Monoclinic BaSr3Au4Sn4 from first principles

BaSr3Au4Sn4 was derived from BaAuSn (P63/mmc) by replacing 75% of the Ba by Sr in an ordered pattern.

PBEsol: plane-wave DFT (VASP), gave the structure
PET-MAD-S 1.6: machine-learned potential, relaxed for itself

Computing times, on virtual CPUs of a shared Intel Xeon server
Method | k-points | One run
PBEsol (VASP) | 7×7×7 | 3.2 min on 16 CPUs
r2SCAN (VASP) | 7×7×7 | 8.9 min on 16 CPUs
PET-MAD-S 1.6 | n/a | under 1 s on 1 CPU
One run is the wall time to compute the 12-atom cell from scratch, at fixed geometry with those k-points, plus any analysis of its bands, orbitals and charges, which differs between methods.

The density of states is a broadened average over interpolated bands, and can be 20% or more from the value at the Fermi level itself.

Property | PBEsol | PET-MAD-S 1.6
Formation energy (eV/atom) | −0.706 | −0.775
Volume per atom (Å³) | 27.37 | 29.43
Bulk modulus (GPa) | n/a | 46
Density of states within 0.4 eV of E_F (states/eV per atom) | 0.55 | n/a

It has no band gap in PBEsol.

At 0 K, PET-MAD-S 1.6 finds no imaginary vibration in a supercell of 48 atoms.

The crystal is monoclinic (C2/m). Its primitive cell in POSCAR format:
BaSr3Au4Sn4
1.0
-4.7795 0 0
0 8.2549 0.0217
2.3898 -4.1528 -8.336
Sn Sr Ba Au
4 3 1 4
Direct
0.5968 0.9274 0.1936
0.1325 0.4767 0.2649
0.3676 0.0233 0.7351
0.9032 0.5726 0.8064
0.9992 0.0327 0.9983
0.5008 0.4673 0.0017
0.75 0.75 0.5
0.25 0.25 0.5
0.8768 0.211 0.7535
0.4067 0.739 0.8134
0.0933 0.761 0.1866
0.6232 0.289 0.2465